Computed properties of La2Br5Cl (Pm)

This crystal was derived from LaCl3 (P63/m) by replacing 83.3% of the Cl by Br in an ordered pattern.

How was it computed?
We optimised the atoms and lattice with plane-wave PBEsol, keeping the symmetry.

Computing times, on virtual CPUs of a shared Intel Xeon (Granite Rapids) server
Method | k-points | One run
PBEsol | 4×4×6 | 92 s on 1 CPU
One run is the wall time to compute the 8-atom cell from scratch, at fixed geometry with those k-points, plus any analysis of its bands, orbitals and charges, which differs between methods.

The formation energy's elemental references include the Br2 molecule.

Where are the atoms?
data_La2Br5Cl
_symmetry_space_group_name_H-M 'Pm'
_symmetry_Int_Tables_number 6
_cell_length_a 7.768
_cell_length_b 4.423
_cell_length_c 7.827
_cell_angle_alpha 90
_cell_angle_beta 118.68
_cell_angle_gamma 90
loop_
_atom_site_label
_atom_site_fract_x
_atom_site_fract_y
_atom_site_fract_z
Cl1 0.3181 0.5 0.4084
Br1 0.3768 0 0.0874
Br2 0.7016 0 0.6131
Br3 0.6126 0.5 0.9129
Br4 0.081 0.5 0.6969
Br5 0.9181 0 0.2926
La1 0.661 0.5 0.3288
La2 0.3307 0 0.6599

What is known of its stability?
At 0 K, PBEsol finds no imaginary vibration at the zone centre. Its PBEsol energy of mixing from LaCl3 and LaBr3 in the P63/m structure is +4 meV/atom.

What does the calculation predict?
Property | PBEsol
Band gap (eV) | 3.18
Formation energy (eV/atom) | −2.252
Volume per atom (Å³) | 29.49
Mean static permittivity | 9.7
Bulk modulus (GPa) | 32
Long-wavelength refractive index | 2.13
Shear modulus (GPa) | 17
Debye temperature from elasticity (K) | 195

In PBEsol the gap is direct; the valence edge is mainly Br p; the conduction edge is mainly La f and La d.